Crystal record: CrMo3C2 (Fmm2)

This crystal was built from Cr2B (I4/mcm) by replacing B by C, then replacing 75% of the Cr by Mo in an ordered pattern.

How was it computed?
The geometry is from r2SCAN (VASP, 520 eV cutoff) under symmetry constraints. Values from PBEsol (VASP) and the machine-learned potential SevenNet-l3i5 follow a separate relaxation.

Computing times, on virtual CPUs of a shared Intel Xeon server
Method | k-points | One run
r2SCAN (VASP) | 11×11×11 | not given
r2SCAN (GPAW) | 11×11×11 | 3.5 min on 8 CPUs
PBEsol (VASP) | 11×11×11 | not given
MN15-L (VASP) | 11×11×11 | not given
LAK (VASP) | 11×11×11 | not given
SevenNet-l3i5 | n/a | under 1 s on 1 CPU
One run is the wall time to compute the 6-atom cell from scratch, at fixed geometry with those k-points, plus any analysis of its bands, orbitals and charges, which differs between methods.

The properties listed below are for a state with no moment on Cr. The formation energy's elemental references include diamond-cubic C. The density of states is a broadened average over interpolated bands, and can be 20% or more from the value at the Fermi level itself.

What does the calculation predict?
Formation energy (eV/atom): r2SCAN gives 0.245, PBEsol gives 0.135, SevenNet-l3i5 gives 0.103
Volume per atom (Å³): r2SCAN gives 11.12, PBEsol gives 10.89, SevenNet-l3i5 gives 11.20
Density of states within 0.4 eV of E_F (states/eV per atom): r2SCAN gives 0.67, PBEsol gives 0.72

It has no band gap in r2SCAN, and the states at the Fermi level are mainly Mo d and Cr d.

What is known of its stability?
At 0 K, SevenNet-l3i5 finds it unstable, with imaginary vibration at the zone centre (down to 88i cm⁻¹). In r2SCAN it is unstable against its elements.

Where are the atoms?
data_CrMo3C2
_symmetry_space_group_name_H-M 'Fmm2'
_symmetry_Int_Tables_number 42
_cell_length_a 5.004
_cell_length_b 7.322
_cell_length_c 7.285
_cell_angle_alpha 90
_cell_angle_beta 90
_cell_angle_gamma 90
loop_
_atom_site_label
_atom_site_fract_x
_atom_site_fract_y
_atom_site_fract_z
C1 0.25 0.25 0.2528
Mo1 0 0.1769 0.0006
Mo2 0 0 0.6742
Cr1 0 0 0.3191